Relaxed structures: La2PbSnS6

A uniaxial stress strained La2PbSnS6 along [100]. Positive strain is tensile. Indices refer to the conventional cell of the ordered crystal (P21/c). The atoms and the rest of the lattice relaxed, so that the only stress is the imposed one.

La2PbSnS6 (P21/c), -1.2% uniaxial strain along [100], relaxed in PBEsol (VASP):
{"group": "P2_1/c", "cell": {"a": 9.651, "b": 6.718, "c": 7.513, "beta": 90.19}, "sites": [["La", "4e", 0.2611, 0.544, 0.6047], ["Pb", "2d", 0.5, 0, 0.5], ["S", "4e", 0.0775, 0.6871, 0.3149], ["S", "4e", 0.2309, 0.1542, 0.4452], ["S", "4e", 0.4393, 0.6547, 0.3261], ["Sn", "2c", 0, 0, 0.5]]}

La2PbSnS6 (P21/c), -2.4% uniaxial strain along [100], relaxed in PBEsol (VASP):
{"group": "P2_1/c", "cell": {"a": 9.534, "b": 6.738, "c": 7.551, "beta": 90.06}, "sites": [["La", "4e", 0.2609, 0.0434, 0.8955], ["Pb", "2d", 0.5, 0, 0.5], ["S", "4e", 0.0768, 0.1865, 0.1843], ["S", "4e", 0.2309, 0.6572, 0.058], ["S", "4e", 0.4412, 0.1546, 0.1738], ["Sn", "2c", 0, 0, 0.5]]}

La2PbSnS6 (P21/c), -3.6% uniaxial strain along [100], relaxed in PBEsol (VASP):
{"group": "P2_1/c", "cell": {"a": 9.416, "b": 6.751, "c": 7.596, "beta": 90.42}, "sites": [["La", "4e", 0.2602, 0.0427, 0.8957], ["Pb", "2d", 0.5, 0, 0.5], ["S", "4e", 0.0754, 0.1853, 0.1832], ["S", "4e", 0.231, 0.6601, 0.0617], ["S", "4e", 0.4427, 0.1545, 0.1738], ["Sn", "2c", 0, 0, 0.5]]}

La2PbSnS6 (P21/c), -3.6% uniaxial strain along [100], other dimensions held, relaxed in PBEsol (VASP):
{"group": "P2_1/c", "cell": {"a": 9.416, "b": 6.694, "c": 7.48, "beta": 90.37}, "sites": [["La", "4e", 0.2592, 0.5448, 0.6065], ["Pb", "2d", 0.5, 0, 0.5], ["S", "4e", 0.0737, 0.6822, 0.3166], ["S", "4e", 0.2316, 0.1603, 0.4418], ["S", "4e", 0.4404, 0.6534, 0.3264], ["Sn", "2c", 0, 0, 0.5]]}
